Computed properties of HfTi2S3Se3 (Cm)

This crystal was derived from HfZr2S3Se3 (Cm; itself made from ZrS2 by substitution) by replacing Zr by Ti.

Method
Structure relaxed by HSE06+D3 in the program VASP. Relaxed separately: r2SCAN+D3(BJ) (VASP), rev-vdW-DF2 (VASP) and BEEF-vdW (VASP).

Computing times, on virtual CPUs of a shared Intel Xeon server
Method | k-points | One run
HSE06+D3 (VASP) | 4×3×4 | 14 min on 16 CPUs
rev-vdW-DF2 (VASP) | 8×5×8 | 2.5 min on 8 CPUs
r2SCAN+D3(BJ) (VASP) | 8×5×8 | 2.9 min on 6 CPUs
BEEF-vdW (VASP) | 8×5×8 | 2.9 min on 4 CPUs
One run is the wall time to compute the 9-atom cell from scratch, at fixed geometry with those k-points, plus any analysis of its bands, orbitals and charges, which differs between methods. Semilocal runs correct the energies, forces and stresses of HSE06+D3 (VASP) for a coarse k-mesh, and a single run's time leaves them out.

The formation energy's elemental references include the S8 molecule. HSE06+D3 (VASP): In tests on layered crystals, this functional mostly had a layer's own lattice within 1%, but put the layers 2 to 3% too far apart. BEEF-vdW is a GGA with nonlocal correlation for dispersion forces, fitted with surface chemistry in mind. BEEF-vdW typically makes a semiconductor's gap 0.9 eV too narrow. The HSE06+D3 k-mesh is coarse, which can put its gap about 0.05 eV off. The density of states is a broadened average over interpolated bands, and can be 20% or more from the value at the Fermi level itself.

Structure
Monoclinic, Cm (No. 8), with a = 18.354 Å, b = 3.540 Å, c = 6.065 Å, β = 90.1°
S 2a (0.8937, 0, 0.758), 2a (0.2171, 0, 0.764), 2a (0.5553, 0, 0.772)
Se 2a (0.4485, 0, 0.249), 2a (0.7738, 0, 0.251), 2a (0.1114, 0, 0.244)
Ti 2a (0.0022, 0, 0.991), 2a (0.6647, 0, 0.986)
Hf 2a (0.3332, 0, 0.984)

Properties
Band gap (eV): HSE06+D3 gives 0.52, r2SCAN+D3(BJ) gives 0.13, rev-vdW-DF2 gives 0.00, BEEF-vdW gives 0.02
Formation energy (eV/atom): r2SCAN+D3(BJ) gives −1.527, rev-vdW-DF2 gives −1.378, BEEF-vdW gives −1.304
Volume per atom (Å³): HSE06+D3 gives 21.89, r2SCAN+D3(BJ) gives 21.53, rev-vdW-DF2 gives 21.26, BEEF-vdW gives 23.74
Density of states within 0.4 eV of E_F (states/eV per atom): rev-vdW-DF2 gives 0.30

In HSE06+D3 the valence edge is mainly Se p and S p.